Tetragonal Hf4MnRh3 from first principles

The starting structure is a calculated one from the Alexandria database (agm006002611).

How was it computed?
r2SCAN: meta-GGA DFT (our DFT code), gave the structure
HSE06: hybrid DFT (our DFT code), relaxed for itself
PBEsol: plane-wave DFT (our DFT code), relaxed for itself
MACE-MPA-0: machine-learned potential, relaxed for itself

Computing times, on virtual CPUs of a shared AMD EPYC server
Method | k-points | One run
r2SCAN (our DFT code) | 12×12×3 | 73 s on 1 CPU
r2SCAN (GPAW) | 12×12×3 | not given
PBEsol (our DFT code) | 12×12×3 | 55 s on 1 CPU
v2-sregTM (VASP) | 12×12×3 | not given
r2SCAN+rVV10 (our DFT code) | 12×12×3 | 39 s on 1 CPU
HSE06 (our DFT code) | 10×10×3 | 53 s on 8 CPUs
MACE-MPA-0 | n/a | under 1 s on 1 CPU
One run is the wall time to compute the 8-atom cell from scratch, at fixed geometry with those k-points, plus any analysis of its bands, orbitals and charges, which differs between methods.

The properties listed below are for a state with no moment on Mn. The formation energy's elemental references include antiferromagnetic fcc Mn. HSE06 tends to make a metal's bands too wide and its moments too large, so a GGA is often nearer to measurement. The density of states is a broadened average over interpolated bands, and can be 20% or more from the value at the Fermi level itself.

Where are the atoms?
The crystal is tetragonal (P4/mmm). Its primitive cell in POSCAR format:
Hf4MnRh3
1.0
3.2543 0 0
0 3.2543 0
0 0 12.6746
Mn Rh Hf
1 3 4
Direct
0.5 0.5 0
0.5 0.5 0.5
0.5 0.5 0.2512
0.5 0.5 0.7488
0 0 0.1186
0 0 0.8814
0 0 0.3736
0 0 0.6264

What is known of its stability?
At 0 K, PBEsol finds almost no stiffness against one strain.

What does the calculation predict?
Property | r2SCAN | HSE06 | PBEsol | MACE-MPA-0
Formation energy (eV/atom) | −0.707 | −0.679 | −0.693 | −0.745
Volume per atom (Å³) | 16.78 | 16.84 | 16.42 | 17.02
Bulk modulus (GPa) | n/a | n/a | n/a | 161
Density of states at E_F (states/eV per atom) | 0.57 | 0.41 | 0.73 | n/a
Highest phonon at Γ (cm⁻¹) | n/a | n/a | 227 | 204

It has no band gap in r2SCAN, and the states at the Fermi level are mainly Hf d and Rh d. It has none in HSE06 either.